Relaxed structures: InGaF6

In InGaF6, one In atom in 4 was replaced by Si or Cd. All runs used one cell of 32 atoms, in which the atoms and the lattice relaxed.

InGaF6 (R-3), relaxed in r2SCAN (our DFT code):
{"group": "R-3", "cell": {"a": 5.103, "c": 13.813}, "sites": [["F", "18f", 0.0191, 0.3795, 0.246], ["Ga", "3b", 0, 0, 0.5], ["In", "3a", 0, 0, 0]]}

InGaF6 (R-3), relaxed in GAM (VASP):
{"group": "R-3", "cell": {"a": 5.321, "c": 13.953}, "sites": [["F", "18f", 0.0169, 0.6196, 0.2464], ["Ga", "3b", 0, 0, 0.5], ["In", "3a", 0, 0, 0]]}

InGaF6 (R-3), relaxed in r2SCAN+D3(BJ) (our DFT code):
{"group": "R-3", "cell": {"a": 5.038, "c": 13.835}, "sites": [["F", "18f", 0.0188, 0.705, 0.5793], ["Ga", "3b", 0, 0, 0.5], ["In", "3a", 0, 0, 0]]}

InGaF6 (R-3), relaxed in HISS (our DFT code):
{"group": "R-3", "cell": {"a": 5.332, "c": 13.665}, "sites": [["F", "18f", 0.0171, 0.4188, 0.2462], ["Ga", "3b", 0, 0, 0.5], ["In", "3a", 0, 0, 0]]}

InGaF6 (R-3), relaxed in optB88-vdW (SIESTA):
{"group": "R-3", "cell": {"a": 4.977, "c": 14.038}, "sites": [["F", "18f", 0.0084, 0.6878, 0.4204], ["Ga", "3b", 0, 0, 0.5], ["In", "3a", 0, 0, 0]]}

Si substituting for In in InGaF6 (R-3), 1 in 4, spin-polarized, relaxed in r2SCAN (our DFT code):
{"group": "R-3", "cell": {"a": 10.189, "c": 13.726}, "sites": [["F", "18f", 0.0004, 0.6876, 0.2332], ["F", "18f", 0.0065, 0.8515, 0.4192], ["F", "18f", 0.0204, 0.8244, 0.7498], ["F", "18f", 0.0339, 0.1512, 0.9281], ["Ga", "3b", 0, 0, 0.5], ["Ga", "9d", 0, 0.5, 0.5], ["In", "9e", 0, 0.5, 0], ["Si", "3a", 0, 0, 0]]}

Si substituting for In in InGaF6 (R-3), 1 in 4, spin-polarized, relaxed in PBEsol (our DFT code):
{"group": "R-3", "cell": {"a": 10.379, "c": 13.675}, "sites": [["F", "18f", 0.002, 0.6939, 0.2318], ["F", "18f", 0.0119, 0.8561, 0.4189], ["F", "18f", 0.0218, 0.8195, 0.7476], ["F", "18f", 0.0395, 0.1508, 0.9277], ["Ga", "3b", 0, 0, 0.5], ["Ga", "9d", 0, 0.5, 0.5], ["In", "9e", 0, 0.5, 0], ["Si", "3a", 0, 0, 0]]}

Si substituting for In in InGaF6 (R-3), 1 in 4, spin-polarized, relaxed in GAM (VASP):
{"group": "R-3", "cell": {"a": 10.669, "c": 13.823}, "sites": [["F", "18f", 0.0031, 0.7014, 0.2314], ["F", "18f", 0.0176, 0.8609, 0.4187], ["F", "18f", 0.0218, 0.8124, 0.7462], ["F", "18f", 0.0452, 0.149, 0.928], ["Ga", "3b", 0, 0, 0.5], ["Ga", "9d", 0, 0.5, 0.5], ["In", "9e", 0, 0.5, 0], ["Si", "3a", 0, 0, 0]]}

Si substituting for In in InGaF6 (R-3), 1 in 4, spin-polarized, relaxed in r2SCAN+D3(BJ) (our DFT code):
{"group": "R-3", "cell": {"a": 10.032, "c": 13.774}, "sites": [["F", "18f", 0.0005, 0.3179, 0.7659], ["F", "18f", 0.0016, 0.847, 0.4192], ["F", "18f", 0.0194, 0.8291, 0.751], ["F", "18f", 0.0288, 0.1516, 0.9284], ["Ga", "3b", 0, 0, 0.5], ["Ga", "9d", 0, 0.5, 0.5], ["In", "9e", 0, 0.5, 0], ["Si", "3a", 0, 0, 0]]}

Si substituting for In in InGaF6 (R-3), 1 in 4, spin-polarized, relaxed in optB88-vdW (SIESTA):
{"group": "R-3", "cell": {"a": 9.865, "c": 14.068}, "sites": [["F", "18f", 0.0003, 0.6642, 0.5693], ["F", "18f", 0.0118, 0.1658, 0.5811], ["F", "18f", 0.012, 0.1513, 0.9286], ["F", "18f", 0.0185, 0.8429, 0.7526], ["Ga", "3b", 0, 0, 0.5], ["Ga", "9d", 0, 0.5, 0.5], ["In", "9e", 0, 0.5, 0], ["Si", "3a", 0, 0, 0]]}

Cd substituting for In in InGaF6 (R-3), 1 in 4, spin-polarized, relaxed in r2SCAN (our DFT code) (doubtful):
{"group": "R-3", "cell": {"a": 10.188, "c": 13.868}, "sites": [["Cd", "3a", 0, 0, 0], ["F", "18f", 0.0086, 0.8201, 0.7545], ["F", "18f", 0.0111, 0.3564, 0.4189], ["F", "18f", 0.0142, 0.8567, 0.421], ["F", "18f", 0.017, 0.179, 0.9097], ["Ga", "3b", 0, 0, 0.5], ["Ga", "9d", 0, 0.5, 0.5], ["In", "9e", 0, 0.5, 0]]}

Cd substituting for In in InGaF6 (R-3), 1 in 4, spin-polarized, relaxed in PBEsol (our DFT code):
{"group": "R-3", "cell": {"a": 10.333, "c": 13.826}, "sites": [["Cd", "3a", 0, 0, 0], ["F", "18f", 0.0081, 0.8169, 0.7544], ["F", "18f", 0.0114, 0.319, 0.752], ["F", "18f", 0.0175, 0.8596, 0.4208], ["F", "18f", 0.0202, 0.1787, 0.9099], ["Ga", "3b", 0, 0, 0.5], ["Ga", "9d", 0, 0.5, 0.5], ["In", "9e", 0, 0.5, 0]]}

Cd substituting for In in InGaF6 (R-3), 1 in 4, spin-polarized, relaxed in GAM (VASP):
{"group": "R-3", "cell": {"a": 10.648, "c": 14.059}, "sites": [["Cd", "3a", 0, 0, 0], ["F", "18f", 0.0053, 0.8093, 0.7555], ["F", "18f", 0.0132, 0.3138, 0.7492], ["F", "18f", 0.0238, 0.1802, 0.9083], ["F", "18f", 0.0263, 0.8673, 0.4209], ["Ga", "3b", 0, 0, 0.5], ["Ga", "9d", 0, 0.5, 0.5], ["In", "9e", 0, 0.5, 0]]}

Cd substituting for In in InGaF6 (R-3), 1 in 4, spin-polarized, relaxed in r2SCAN+D3(BJ) (our DFT code):
{"group": "R-3", "cell": {"a": 10.066, "c": 13.887}, "sites": [["Cd", "3a", 0, 0, 0], ["F", "18f", 0.0074, 0.3527, 0.4191], ["F", "18f", 0.009, 0.8241, 0.7543], ["F", "18f", 0.0102, 0.8529, 0.421], ["F", "18f", 0.0134, 0.179, 0.9097], ["Ga", "3b", 0, 0, 0.5], ["Ga", "9d", 0, 0.5, 0.5], ["In", "9e", 0, 0.5, 0]]}

Cd substituting for In in InGaF6 (R-3), 1 in 4, spin-polarized, relaxed in HSE06 (our DFT code):
{"group": "R-3", "cell": {"a": 10.614, "c": 13.776}, "sites": [["Cd", "3a", 0, 0, 0], ["F", "18f", 0.0066, 0.8038, 0.7555], ["F", "18f", 0.012, 0.3067, 0.7509], ["F", "18f", 0.0305, 0.1784, 0.9101], ["F", "18f", 0.031, 0.8726, 0.4208], ["Ga", "3b", 0, 0, 0.5], ["Ga", "9d", 0, 0.5, 0.5], ["In", "9e", 0, 0.5, 0]]}

Cd substituting for In in InGaF6 (R-3), 1 in 4, spin-polarized, relaxed in HISS (our DFT code):
{"group": "R-3", "cell": {"a": 10.626, "c": 13.71}, "sites": [["Cd", "3a", 0, 0, 0], ["F", "18f", 0.0069, 0.8003, 0.7553], ["F", "18f", 0.0115, 0.3028, 0.7513], ["F", "18f", 0.0343, 0.1775, 0.9105], ["F", "18f", 0.0344, 0.8759, 0.4207], ["Ga", "3b", 0, 0, 0.5], ["Ga", "9d", 0, 0.5, 0.5], ["In", "9e", 0, 0.5, 0]]}

Cd substituting for In in InGaF6 (R-3), 1 in 4, spin-polarized, relaxed in optB88-vdW (SIESTA):
{"group": "R-3", "cell": {"a": 9.951, "c": 14.086}, "sites": [["Cd", "3a", 0, 0, 0], ["F", "18f", 0.0021, 0.1806, 0.9094], ["F", "18f", 0.0034, 0.16, 0.579], ["F", "18f", 0.0065, 0.6799, 0.9151], ["F", "18f", 0.0095, 0.8376, 0.7538], ["Ga", "3b", 0, 0, 0.5], ["Ga", "9d", 0, 0.5, 0.5], ["In", "9e", 0, 0.5, 0]]}
